Monoclinic Ge5O6 from first principles

This crystal was derived from Sn5O6 (P21/c) by replacing Sn by Ge.

Method
rev-vdW-DF2: plane-wave DFT (VASP), gave the structure
HSE06@PBE: hybrid DFT (GPAW), at the rev-vdW-DF2 geometry
MS2: meta-GGA DFT (GPAW), at the rev-vdW-DF2 geometry

Computing times, on virtual CPUs of a shared server
Method | k-points | One run
rev-vdW-DF2 (VASP) | 2×5×4 | not given
MS2 (GPAW) | 2×5×4 | 27 min on 8 CPUs
HSE06@PBE (GPAW) | 1×3×3 | 2.4 min on 4 CPUs
One run is the wall time to compute the 22-atom cell from scratch, at fixed geometry with those k-points, plus any analysis of its bands, orbitals and charges, which differs between methods.

The HSE06@PBE k-mesh misses a band edge, which was reached by a step of 0.15 eV along the rev-vdW-DF2 bands.

Properties
Property | Method and value
Band gap (eV) | rev-vdW-DF2 gives 2.15, HSE06@PBE gives 2.97, MS2 gives 2.26
Formation energy (eV/atom) | rev-vdW-DF2 gives −1.478
Volume per atom (Å³) | rev-vdW-DF2 gives 14.25
Harmonic-mean electron mass (m_e) | rev-vdW-DF2 gives 0.510, MS2 gives 0.512
Harmonic-mean hole mass (m_e) | rev-vdW-DF2 gives 0.99, MS2 gives 0.91

In rev-vdW-DF2 the gap is indirect; the valence edge is mainly O p and Ge s.

Structure
{"space_group": "P21/c (No. 14)", "abc_angstrom": [12.687, 4.568, 5.415], "angles": [90, 92.62, 90], "sites": [["O", "4e", 0.364, 0.3236, 0.47], ["O", "4e", 0.5563, 0.1988, 0.2867], ["O", "4e", 0.0431, 0.6811, 0.3696], ["Ge", "4e", 0.097, 0.9917, 0.1786], ["Ge", "4e", 0.3098, 0.496, 0.1576], ["Ge", "2b", 0.5, 0, 0]]}